Magnetic moments of GdOs2AlC (Cmcm)

The starting structure is that of YOs2SiC (Cmcm), with Y replaced by Gd, and Si replaced by Al.

VASP relaxed the atoms and the lattice in PBE+U, with PBE PAW potentials (C, Al, Gd, Os), a 520 eV cutoff, Gaussian smearing of 0.1 eV, U = 6 eV on Gd f and 7×7×4 k-points along the computed cell's own vectors. The spins are collinear and spin–orbit coupling is left out, so no moment has an orbital part. An atom's moment is the part within a sphere round it, so the atoms' moments needn't add up to the cell's. In a test, a search of spin orders like the one below ended with antiparallel spins for three in four known antiferromagnets, and with parallel ones for seven in eight ferromagnets.

Computing times, on virtual CPUs of a shared Intel Xeon server
Method | k-points | Work | Runs | Total CPU time
PBE+U (VASP) | 7×7×4 | 1 cell of 10 atoms, relaxed | 7 | 10 h
A total includes any relaxation, mostly from another method's geometry, and further runs for band edges, spin states, other properties or references, whose cells and meshes can differ.

A machine-learned potential finds that the relaxed structure, once disturbed, distorts and gains about 14 meV per atom or more. The PBE+U formation energy is against the pure elements, each relaxed by the same method, and has no fitted corrections. In a test on known compounds, such values lay typically 0.05 eV per atom from measured enthalpies, and over 0.18 in one case of ten. It doesn't show whether the crystal is stable against other compounds.

The crystal is orthorhombic, Cmcm (No. 63), with a = 4.035 Å, b = 11.088 Å, c = 7.252 Å. These and the sites are of the conventional cell, and the computed one has 10 atoms.

Element | Site | Position | Spin moment in PBE+U (μB)
C | 4a | 0, 0, 0 | −0.01
Al | 4c | 0, 0.7290, 1/4 | 0.00
Gd | 4c | 0, 0.4498, 1/4 | 6.90
Os | 8f | 0, 0.1661, 0.0613 | 0.00

Net spin moment of the 10-atom cell: PBE+U gives 14.39 μB
Formation energy: PBE+U gives −0.305 eV/atom
Volume: PBE+U gives 16.22 Å³ per atom

In PBE+U the state given has parallel spins, and no gap or one of under 0.1 eV. Its spins started with sizes of 7 μB on Gd. The crystal was first relaxed from a start with parallel spins, and two other patterns of signs were then tried at that geometry. The first state is the one given. The nearest other had antiparallel spins that cancel, and lay within 1 meV per atom of Gd of it, above or below. So small a difference leaves the true order open. The relaxation kept the symmetry of the atoms and their starting spins. Any distortions of under 0.02 Å were then averaged out.